Relaxed structures: YGaSc2In2N6

In YGaSc2In2N6 at 2 GPa, every Ga atom was replaced by La, Lu or Bi. Each began in the structure of YGaSc2In2N6, and the atoms and the lattice relaxed at 2 GPa within its symmetry.

LaYSc2In2N6 (C2), at 2 GPa, relaxed in PBE (VASP):
{"group": "C2", "cell": {"a": 5.885, "b": 10.067, "c": 5.871, "beta": 109.73}, "sites": [["In", "2a", 0, 0.6613, 0], ["In", "2b", 0, 0.1618, 0.5], ["La", "2b", 0, 0.8279, 0.5], ["N", "4c", 0.2378, 0.154, 0.2418], ["N", "4c", 0.2421, 0.5063, 0.2487], ["N", "4c", 0.2422, 0.3493, 0.7551], ["Sc", "2a", 0, 0.0026, 0], ["Sc", "2b", 0, 0.4964, 0.5], ["Y", "2a", 0, 0.3309, 0]]}

YLuSc2In2N6 (C2), at 2 GPa, relaxed in PBE (VASP):
{"group": "C2", "cell": {"a": 5.747, "b": 9.845, "c": 5.746, "beta": 109.52}, "sites": [["In", "2a", 0, 0.6647, 0], ["In", "2b", 0, 0.1645, 0.5], ["Lu", "2b", 0, 0.8324, 0.5], ["N", "4c", 0.2458, 0.6602, 0.7472], ["N", "4c", 0.2467, 0.9987, 0.7483], ["N", "4c", 0.247, 0.8447, 0.2526], ["Sc", "2a", 0, 0.9989, 0], ["Sc", "2b", 0, 0.5007, 0.5], ["Y", "2a", 0, 0.3316, 0]]}

YBiSc2In2N6 (C2), at 2 GPa, relaxed in PBE (VASP):
{"group": "C2", "cell": {"a": 5.855, "b": 10.029, "c": 5.847, "beta": 110.39}, "sites": [["Bi", "2b", 0, 0.8338, 0.5], ["In", "2a", 0, 0.6661, 0], ["In", "2b", 0, 0.1651, 0.5], ["N", "4c", 0.24, 0.1506, 0.2447], ["N", "4c", 0.2428, 0.3425, 0.7592], ["N", "4c", 0.2429, 0.5069, 0.2484], ["Sc", "2a", 0, 0.0007, 0], ["Sc", "2b", 0, 0.5028, 0.5], ["Y", "2a", 0, 0.3316, 0]]}
